Crystal record: TiNiGe2Si2 (C2)

The starting structure is that of TiSi2 (Fddd), with 1/2 of the Si replaced by Ge and 1/2 of the Ti replaced by Ni in one ordered arrangement.

Structure relaxed by PBEsol in a DFT program. Relaxed separately: the machine-learned potential PET-OMat-S and r2SCAN.

Computing times, on virtual CPUs of a shared Intel Xeon (Granite Rapids) server
Method | k-points | One run
PBEsol | 10×10×9 | 3 min on 2 CPUs
r2SCAN | 10×10×9 | 1.8 min on 2 CPUs
PET-OMat-S | n/a | under 1 s on 1 CPU
One run is the wall time to compute the 6-atom cell from scratch, at fixed geometry with those k-points, plus any analysis of its bands, orbitals and charges, which differs between methods.

A machine-learned potential finds that this structure, once disturbed, distorts and gains at least 34 meV per atom. The density of states is a broadened average over interpolated bands, and can be 20% or more from the value at the Fermi level itself. The properties listed below are for a state with no moment on Ni.

Property | Method and value
Formation energy (eV/atom) | PBEsol gives −0.194, PET-OMat-S gives −0.124, r2SCAN gives −0.016
Volume per atom (Å³) | PBEsol gives 14.12, PET-OMat-S gives 14.67, r2SCAN gives 14.36
Density of states at E_F (states/eV per atom) | PBEsol gives 0.53, r2SCAN gives 0.48

It has no band gap in PBEsol.

At 0 K, PET-OMat-S finds a vibration that is very soft or unstable.

{"space_group": "C2 (No. 5)", "abc_angstrom": [4.897, 8.049, 4.927], "angles": [90, 119.24, 90], "sites": [["Si", "2a", 0, 0.8147, 0], ["Si", "2b", 0, 0.5808, 0.5], ["Ti", "2b", 0, 0.2542, 0.5], ["Ni", "2a", 0, 0.5082, 0], ["Ge", "2a", 0, 0.1732, 0], ["Ge", "2b", 0, 0.919, 0.5]]}